Relaxed structures: La2Pt3HfGe4

The amount of Al in La2Pt3HfGe4 was varied, by putting it in place of one Pt atom (4-fold site) in cells of 40 and 20 atoms. In each cell the atoms and the lattice relaxed.

La2Pt3HfGe4 (P-4m2), relaxed in PBEsol:
{"group": "P-4m2", "cell": {"a": 4.285, "c": 10.778}, "sites": [["Ge", "1c", 0.5, 0.5, 0.5], ["Ge", "1d", 0, 0, 0.5], ["Ge", "2g", 0, 0.5, 0.1484], ["Hf", "1a", 0, 0, 0], ["La", "2g", 0, 0.5, 0.7344], ["Pt", "1b", 0.5, 0.5, 0], ["Pt", "2g", 0, 0.5, 0.3805]]}

La2Pt3HfGe4 (P-4m2), relaxed in r2SCAN+SOC:
{"group": "P-4m2", "cell": {"a": 4.317, "c": 10.833}, "sites": [["Ge", "1c", 0.5, 0.5, 0.5], ["Ge", "1d", 0, 0, 0.5], ["Ge", "2g", 0, 0.5, 0.1482], ["Hf", "1a", 0, 0, 0], ["La", "2g", 0, 0.5, 0.734], ["Pt", "1b", 0.5, 0.5, 0], ["Pt", "2g", 0, 0.5, 0.3822]]}

La2Pt3HfGe4 (P-4m2), relaxed in HSE06:
{"group": "P-4m2", "cell": {"a": 4.313, "c": 10.832}, "sites": [["Ge", "1c", 0.5, 0.5, 0.5], ["Ge", "1d", 0, 0, 0.5], ["Ge", "2g", 0, 0.5, 0.1492], ["Hf", "1a", 0, 0, 0], ["La", "2g", 0, 0.5, 0.7325], ["Pt", "1b", 0.5, 0.5, 0], ["Pt", "2g", 0, 0.5, 0.3833]]}

La2Pt3HfGe4 (P-4m2), relaxed in HISS:
{"group": "P-4m2", "cell": {"a": 4.307, "c": 10.777}, "sites": [["Ge", "1c", 0.5, 0.5, 0.5], ["Ge", "1d", 0, 0, 0.5], ["Ge", "2g", 0, 0.5, 0.1492], ["Hf", "1a", 0, 0, 0], ["La", "2g", 0, 0.5, 0.7321], ["Pt", "1b", 0.5, 0.5, 0], ["Pt", "2g", 0, 0.5, 0.3848]]}

Al substituting for Pt (4-fold site) in La2Pt3HfGe4 (P-4m2), 8.33% Al, relaxed in r2SCAN:
{"group": "I-4m2", "cell": {"a": 8.69, "c": 21.572}, "sites": [["Al", "2a", 0, 0, 0], ["Ge", "2c", 0, 0.5, 0.25], ["Ge", "2d", 0, 0.5, 0.75], ["Ge", "4e", 0, 0, 0.2487], ["Ge", "8h", 0.249, 0.251, 0.75], ["Ge", "8i", 0, 0.2489, 0.425], ["Ge", "8i", 0, 0.2527, 0.9262], ["Hf", "8g", 0.2452, 0.2452, 0.5], ["La", "8i", 0, 0.2478, 0.6341], ["La", "8i", 0, 0.2554, 0.1349], ["Pt", "2b", 0, 0, 0.5], ["Pt", "4f", 0, 0.5, 0.0017], ["Pt", "8i", 0, 0.2489, 0.3072], ["Pt", "8i", 0, 0.251, 0.8085]]}

Al substituting for Pt (4-fold site) in La2Pt3HfGe4 (P-4m2), 8.33% Al, relaxed in PBEsol:
{"group": "I-4m2", "cell": {"a": 8.619, "c": 21.428}, "sites": [["Al", "2a", 0, 0, 0], ["Ge", "2c", 0, 0.5, 0.25], ["Ge", "2d", 0, 0.5, 0.75], ["Ge", "4e", 0, 0, 0.249], ["Ge", "8h", 0.2493, 0.2507, 0.75], ["Ge", "8i", 0, 0.249, 0.4252], ["Ge", "8i", 0, 0.2539, 0.9258], ["Hf", "8g", 0.2461, 0.2461, 0.5], ["La", "8i", 0, 0.2477, 0.6335], ["La", "8i", 0, 0.2551, 0.1342], ["Pt", "2b", 0, 0, 0.5], ["Pt", "4f", 0, 0.5, 0.0016], ["Pt", "8i", 0, 0.2492, 0.3083], ["Pt", "8i", 0, 0.2508, 0.8091]]}

Al substituting for Pt (4-fold site) in La2Pt3HfGe4 (P-4m2), 8.33% Al, relaxed in r2SCAN+SOC:
{"group": "I-4m2", "cell": {"a": 8.677, "c": 21.578}, "sites": [["Al", "2a", 0, 0, 0], ["Ge", "2c", 0, 0.5, 0.25], ["Ge", "2d", 0, 0.5, 0.75], ["Ge", "4e", 0, 0, 0.2489], ["Ge", "8h", 0.249, 0.251, 0.75], ["Ge", "8i", 0, 0.2489, 0.4249], ["Ge", "8i", 0, 0.2526, 0.9261], ["Hf", "8g", 0.2452, 0.2452, 0.5], ["La", "8i", 0, 0.248, 0.6341], ["La", "8i", 0, 0.2552, 0.1349], ["Pt", "2b", 0, 0, 0.5], ["Pt", "4f", 0, 0.5, 0.0015], ["Pt", "8i", 0, 0.249, 0.3074], ["Pt", "8i", 0, 0.2509, 0.8086]]}

Al substituting for Pt (4-fold site) in La2Pt3HfGe4 (P-4m2), 8.33% Al, relaxed in HSE06:
{"group": "I-4m2", "cell": {"a": 8.674, "c": 21.544}, "sites": [["Al", "2a", 0, 0, 0], ["Ge", "2c", 0, 0.5, 0.25], ["Ge", "2d", 0, 0.5, 0.75], ["Ge", "4e", 0, 0, 0.2486], ["Ge", "8h", 0.249, 0.251, 0.75], ["Ge", "8i", 0, 0.2488, 0.4245], ["Ge", "8i", 0, 0.2531, 0.9259], ["Hf", "8g", 0.2447, 0.2447, 0.5], ["La", "8i", 0, 0.2475, 0.6346], ["La", "8i", 0, 0.2555, 0.1352], ["Pt", "2b", 0, 0, 0.5], ["Pt", "4f", 0, 0.5, 0.0018], ["Pt", "8i", 0, 0.2489, 0.3066], ["Pt", "8i", 0, 0.2509, 0.8081]]}

Al substituting for Pt (4-fold site) in La2Pt3HfGe4 (P-4m2), 8.33% Al, relaxed in HISS:
{"group": "I-4m2", "cell": {"a": 8.659, "c": 21.452}, "sites": [["Al", "2a", 0, 0, 0], ["Ge", "2c", 0, 0.5, 0.25], ["Ge", "2d", 0, 0.5, 0.75], ["Ge", "4e", 0, 0, 0.2485], ["Ge", "8h", 0.2488, 0.2512, 0.75], ["Ge", "8i", 0, 0.2488, 0.4243], ["Ge", "8i", 0, 0.2525, 0.926], ["Hf", "8g", 0.2442, 0.2442, 0.5], ["La", "8i", 0, 0.2476, 0.6348], ["La", "8i", 0, 0.2555, 0.1356], ["Pt", "2b", 0, 0, 0.5], ["Pt", "4f", 0, 0.5, 0.0019], ["Pt", "8i", 0, 0.2487, 0.3059], ["Pt", "8i", 0, 0.251, 0.8076]]}

Al substituting for Pt (4-fold site) in La2Pt3HfGe4 (P-4m2), 16.7% Al, relaxed in r2SCAN:
{"group": "I-42m", "cell": {"a": 6.155, "c": 21.621}, "sites": [["Al", "2b", 0, 0, 0.5], ["Ge", "4d", 0, 0.5, 0.25], ["Ge", "4e", 0, 0, 0.2495], ["Ge", "8i", 0.2491, 0.2491, 0.0747], ["Hf", "4c", 0, 0.5, 0], ["La", "8i", 0.2464, 0.2464, 0.864], ["Pt", "2a", 0, 0, 0], ["Pt", "8i", 0.2483, 0.2483, 0.6921]]}

Al substituting for Pt (4-fold site) in La2Pt3HfGe4 (P-4m2), 16.7% Al, relaxed in PBEsol:
{"group": "I-42m", "cell": {"a": 6.099, "c": 21.523}, "sites": [["Al", "2b", 0, 0, 0.5], ["Ge", "4d", 0, 0.5, 0.25], ["Ge", "4e", 0, 0, 0.2494], ["Ge", "8i", 0.2479, 0.2479, 0.0749], ["Hf", "4c", 0, 0.5, 0], ["La", "8i", 0.2467, 0.2467, 0.8648], ["Pt", "2a", 0, 0, 0], ["Pt", "8i", 0.2484, 0.2484, 0.6911]]}

Al substituting for Pt (4-fold site) in La2Pt3HfGe4 (P-4m2), 16.7% Al, relaxed in r2SCAN+SOC:
{"group": "I-42m", "cell": {"a": 6.139, "c": 21.674}, "sites": [["Al", "2b", 0, 0, 0.5], ["Ge", "4d", 0, 0.5, 0.25], ["Ge", "4e", 0, 0, 0.2495], ["Ge", "8i", 0.2491, 0.2491, 0.0748], ["Hf", "4c", 0, 0.5, 0], ["La", "8i", 0.2465, 0.2465, 0.8641], ["Pt", "2a", 0, 0, 0], ["Pt", "8i", 0.2483, 0.2483, 0.6918]]}

Al substituting for Pt (4-fold site) in La2Pt3HfGe4 (P-4m2), 16.7% Al, relaxed in HSE06:
{"group": "I-42m", "cell": {"a": 6.151, "c": 21.551}, "sites": [["Al", "2b", 0, 0, 0.5], ["Ge", "4d", 0, 0.5, 0.25], ["Ge", "4e", 0, 0, 0.2493], ["Ge", "8i", 0.2488, 0.2488, 0.0751], ["Hf", "4c", 0, 0.5, 0], ["La", "8i", 0.2465, 0.2465, 0.8634], ["Pt", "2a", 0, 0, 0], ["Pt", "8i", 0.2479, 0.2479, 0.6927]]}

Al substituting for Pt (4-fold site) in La2Pt3HfGe4 (P-4m2), 16.7% Al, relaxed in HISS:
{"group": "I-42m", "cell": {"a": 6.142, "c": 21.444}, "sites": [["Al", "2b", 0, 0, 0.5], ["Ge", "4d", 0, 0.5, 0.25], ["Ge", "4e", 0, 0, 0.2493], ["Ge", "8i", 0.2492, 0.2492, 0.0751], ["Hf", "4c", 0, 0.5, 0], ["La", "8i", 0.2465, 0.2465, 0.863], ["Pt", "2a", 0, 0, 0], ["Pt", "8i", 0.2479, 0.2479, 0.6934]]}
